Relaxed structures: TiTaCo3Cu

In TiTaCo3Cu, one Ti atom in 4 was replaced by Mn, Nb or W. All runs used one cell of 24 atoms, in which the atoms and the lattice relaxed.

TiTaCo3Cu (R3m), relaxed in PBEsol:
{"group": "R3m", "cell": {"a": 4.739, "c": 11.306}, "sites": [["Co", "9b", 0.0006, 0.5003, 0.874], ["Cu", "3a", 0, 0, 0.3738], ["Ta", "3a", 0, 0, 0.7515], ["Ti", "3a", 0, 0, 0.0026]]}

Mn substituting for Ti in TiTaCo3Cu (R3m), 1 in 4, spin-polarized, relaxed in PBEsol:
{"group": "R3m", "cell": {"a": 9.442, "c": 11.3}, "sites": [["Co", "9b", 0.0828, 0.1656, 0.7916], ["Co", "9b", 0.1653, 0.0826, 0.4576], ["Co", "18c", 0.0014, 0.251, 0.1272], ["Cu", "3a", 0, 0, 0.6248], ["Cu", "9b", 0.0012, 0.5006, 0.6265], ["Mn", "3a", 0, 0, 0.995], ["Ta", "3a", 0, 0, 0.2384], ["Ta", "9b", 0.1719, 0.3437, 0.585], ["Ti", "9b", 0.0004, 0.5002, 0.9989]]}

Nb substituting for Ti in TiTaCo3Cu (R3m), 1 in 4, relaxed in PBEsol:
{"group": "R3m", "cell": {"a": 9.492, "c": 11.327}, "sites": [["Co", "9b", 0.0834, 0.1668, 0.7926], ["Co", "9b", 0.167, 0.0835, 0.46], ["Co", "18c", 0.0003, 0.2505, 0.1251], ["Cu", "3a", 0, 0, 0.6265], ["Cu", "9b", 0.1679, 0.3359, 0.959], ["Nb", "3a", 0, 0, 0.0004], ["Ta", "3a", 0, 0, 0.2534], ["Ta", "9b", 0.0007, 0.5003, 0.248], ["Ti", "9b", 0.1675, 0.3349, 0.3302]]}

W substituting for Ti in TiTaCo3Cu (R3m), 1 in 4, relaxed in PBEsol:
{"group": "R3m", "cell": {"a": 9.469, "c": 11.318}, "sites": [["Co", "9b", 0.0835, 0.1669, 0.794], ["Co", "9b", 0.1656, 0.0828, 0.4603], ["Co", "18c", 0.0008, 0.2501, 0.1251], ["Cu", "3a", 0, 0, 0.6274], ["Cu", "9b", 0.1685, 0.3371, 0.9595], ["Ta", "3a", 0, 0, 0.2429], ["Ta", "9b", 0.1688, 0.3375, 0.5835], ["Ti", "9b", 0.167, 0.3341, 0.3311], ["W", "3a", 0, 0, 0.9937]]}
